Relaxed structures: MgCu2SnSe4

In MgCu2SnSe4, one Sn atom in 4 was replaced by Ga, Pb or Bi. All runs used one cell of 32 atoms, in which the atoms and the lattice relaxed.

MgCu2SnSe4 (I-4), relaxed in r2SCAN+rVV10:
{"group": "I-4", "cell": {"a": 5.731, "c": 11.537}, "sites": [["Cu", "2a", 0, 0, 0], ["Cu", "2d", 0, 0.5, 0.75], ["Mg", "2b", 0, 0, 0.5], ["Se", "8g", 0.2261, 0.7498, 0.8762], ["Sn", "2c", 0, 0.5, 0.25]]}

MgCu2SnSe4 (I-4), relaxed in r2SCANh:
{"group": "I-4", "cell": {"a": 5.749, "c": 11.589}, "sites": [["Cu", "2a", 0, 0, 0], ["Cu", "2d", 0, 0.5, 0.75], ["Mg", "2b", 0, 0, 0.5], ["Se", "8g", 0.2299, 0.7513, 0.8755], ["Sn", "2c", 0, 0.5, 0.25]]}

Ga substituting for Sn in MgCu2SnSe4 (I-4), 1 in 4, relaxed in r2SCAN:
{"group": "I-4", "cell": {"a": 8.074, "c": 23.187}, "sites": [["Cu", "4e", 0, 0, 0.2489], ["Cu", "4f", 0, 0.5, 0.5007], ["Cu", "8g", 0.2439, 0.7511, 0.6232], ["Ga", "2b", 0, 0, 0.5], ["Mg", "8g", 0.2428, 0.2484, 0.6228], ["Se", "8g", 0.0116, 0.2389, 0.8142], ["Se", "8g", 0.012, 0.7498, 0.5588], ["Se", "8g", 0.0122, 0.7375, 0.0634], ["Se", "8g", 0.0126, 0.2366, 0.3131], ["Sn", "2a", 0, 0, 0], ["Sn", "2c", 0, 0.5, 0.25], ["Sn", "2d", 0, 0.5, 0.75]]}

Ga substituting for Sn in MgCu2SnSe4 (I-4), 1 in 4, relaxed in PBEsol:
{"group": "I-4", "cell": {"a": 8.024, "c": 23.067}, "sites": [["Cu", "4e", 0, 0, 0.2489], ["Cu", "4f", 0, 0.5, 0.5005], ["Cu", "8g", 0.2441, 0.7509, 0.6233], ["Ga", "2b", 0, 0, 0.5], ["Mg", "8g", 0.2425, 0.2485, 0.6228], ["Se", "8g", 0.0139, 0.236, 0.8144], ["Se", "8g", 0.0144, 0.7474, 0.5587], ["Se", "8g", 0.0144, 0.7346, 0.0636], ["Se", "8g", 0.0149, 0.2336, 0.3133], ["Sn", "2a", 0, 0, 0], ["Sn", "2c", 0, 0.5, 0.25], ["Sn", "2d", 0, 0.5, 0.75]]}

Ga substituting for Sn in MgCu2SnSe4 (I-4), 1 in 4, relaxed in HSE06:
{"group": "I-4", "cell": {"a": 8.13, "c": 23.161}, "sites": [["Cu", "4e", 0, 0, 0.2495], ["Cu", "4f", 0, 0.5, 0.5017], ["Cu", "8g", 0.2446, 0.7497, 0.6233], ["Ga", "2b", 0, 0, 0.5], ["Mg", "8g", 0.2428, 0.2487, 0.6226], ["Se", "8g", 0.0091, 0.2423, 0.8135], ["Se", "8g", 0.01, 0.7414, 0.0627], ["Se", "8g", 0.0108, 0.2412, 0.313], ["Se", "8g", 0.0109, 0.7525, 0.559], ["Sn", "2a", 0, 0, 0], ["Sn", "2c", 0, 0.5, 0.25], ["Sn", "2d", 0, 0.5, 0.75]]}

Pb substituting for Sn in MgCu2SnSe4 (I-4), 1 in 4, relaxed in r2SCAN:
{"group": "I-4", "cell": {"a": 8.17, "c": 23.23}, "sites": [["Cu", "4e", 0, 0, 0.2527], ["Cu", "4f", 0, 0.5, 0.5017], ["Cu", "8g", 0.2463, 0.2493, 0.8742], ["Mg", "8g", 0.2467, 0.7517, 0.8746], ["Pb", "2b", 0, 0, 0.5], ["Se", "8g", 0.0115, 0.2409, 0.314], ["Se", "8g", 0.0116, 0.2354, 0.8111], ["Se", "8g", 0.0119, 0.7385, 0.0627], ["Se", "8g", 0.0125, 0.7277, 0.5666], ["Sn", "2a", 0, 0, 0], ["Sn", "2c", 0, 0.5, 0.25], ["Sn", "2d", 0, 0.5, 0.75]]}

Pb substituting for Sn in MgCu2SnSe4 (I-4), 1 in 4, relaxed in PBEsol:
{"group": "I-4", "cell": {"a": 8.123, "c": 23.082}, "sites": [["Cu", "4e", 0, 0, 0.2529], ["Cu", "4f", 0, 0.5, 0.5005], ["Cu", "8g", 0.2464, 0.2492, 0.8744], ["Mg", "8g", 0.2463, 0.7515, 0.8745], ["Pb", "2b", 0, 0, 0.5], ["Se", "8g", 0.014, 0.238, 0.3143], ["Se", "8g", 0.0141, 0.7241, 0.5664], ["Se", "8g", 0.0143, 0.2321, 0.8111], ["Se", "8g", 0.0143, 0.7355, 0.0631], ["Sn", "2a", 0, 0, 0], ["Sn", "2c", 0, 0.5, 0.25], ["Sn", "2d", 0, 0.5, 0.75]]}

Pb substituting for Sn in MgCu2SnSe4 (I-4), 1 in 4, relaxed in r2SCANh:
{"group": "I-4", "cell": {"a": 8.15, "c": 23.239}, "sites": [["Cu", "4e", 0, 0, 0.2523], ["Cu", "4f", 0, 0.5, 0.5017], ["Cu", "8g", 0.2467, 0.2491, 0.8743], ["Mg", "8g", 0.2476, 0.7521, 0.8745], ["Pb", "2b", 0, 0, 0.5], ["Se", "8g", 0.0105, 0.2382, 0.8112], ["Se", "8g", 0.0106, 0.2427, 0.3135], ["Se", "8g", 0.0108, 0.7405, 0.0624], ["Se", "8g", 0.0115, 0.7314, 0.5659], ["Sn", "2a", 0, 0, 0], ["Sn", "2c", 0, 0.5, 0.25], ["Sn", "2d", 0, 0.5, 0.75]]}

Pb substituting for Sn in MgCu2SnSe4 (I-4), 1 in 4, relaxed in HSE06:
{"group": "I-4", "cell": {"a": 8.196, "c": 23.322}, "sites": [["Cu", "4e", 0, 0, 0.2518], ["Cu", "4f", 0, 0.5, 0.5013], ["Cu", "8g", 0.2478, 0.2491, 0.8744], ["Mg", "8g", 0.2477, 0.752, 0.8745], ["Pb", "2b", 0, 0, 0.5], ["Se", "8g", 0.0094, 0.2445, 0.3132], ["Se", "8g", 0.0097, 0.7427, 0.0623], ["Se", "8g", 0.0098, 0.241, 0.8113], ["Se", "8g", 0.01, 0.7344, 0.5654], ["Sn", "2a", 0, 0, 0], ["Sn", "2c", 0, 0.5, 0.25], ["Sn", "2d", 0, 0.5, 0.75]]}

Bi substituting for Sn in MgCu2SnSe4 (I-4), 1 in 4, relaxed in r2SCAN:
{"group": "I-4", "cell": {"a": 8.179, "c": 23.269}, "sites": [["Bi", "2b", 0, 0, 0.5], ["Cu", "4e", 0, 0, 0.2537], ["Cu", "4f", 0, 0.5, 0.0004], ["Cu", "8g", 0.2469, 0.2506, 0.8742], ["Mg", "8g", 0.2434, 0.7523, 0.8739], ["Se", "8g", 0.0105, 0.2415, 0.3146], ["Se", "8g", 0.0109, 0.721, 0.567], ["Se", "8g", 0.0121, 0.7396, 0.0633], ["Se", "8g", 0.0133, 0.2341, 0.8101], ["Sn", "2a", 0, 0, 0], ["Sn", "2c", 0, 0.5, 0.25], ["Sn", "2d", 0, 0.5, 0.75]]}

Bi substituting for Sn in MgCu2SnSe4 (I-4), 1 in 4, relaxed in PBEsol:
{"group": "I-4", "cell": {"a": 8.126, "c": 23.128}, "sites": [["Bi", "2b", 0, 0, 0.5], ["Cu", "4e", 0, 0, 0.2535], ["Cu", "4f", 0, 0.5, 0.0016], ["Cu", "8g", 0.247, 0.2506, 0.8743], ["Mg", "8g", 0.2436, 0.7521, 0.8739], ["Se", "8g", 0.0128, 0.7185, 0.5666], ["Se", "8g", 0.013, 0.2383, 0.3147], ["Se", "8g", 0.0145, 0.7371, 0.0637], ["Se", "8g", 0.0158, 0.2315, 0.8104], ["Sn", "2a", 0, 0, 0], ["Sn", "2c", 0, 0.5, 0.25], ["Sn", "2d", 0, 0.5, 0.75]]}

Bi substituting for Sn in MgCu2SnSe4 (I-4), 1 in 4, relaxed in r2SCAN+rVV10:
{"group": "I-4", "cell": {"a": 8.138, "c": 23.169}, "sites": [["Bi", "2b", 0, 0, 0.5], ["Cu", "4e", 0, 0, 0.2541], ["Cu", "4f", 0, 0.5, 0.0009], ["Cu", "8g", 0.2466, 0.2505, 0.8742], ["Mg", "8g", 0.2432, 0.7524, 0.8739], ["Se", "8g", 0.0107, 0.2412, 0.3148], ["Se", "8g", 0.0111, 0.7202, 0.567], ["Se", "8g", 0.0124, 0.7393, 0.0634], ["Se", "8g", 0.0135, 0.2333, 0.81], ["Sn", "2a", 0, 0, 0], ["Sn", "2c", 0, 0.5, 0.25], ["Sn", "2d", 0, 0.5, 0.75]]}
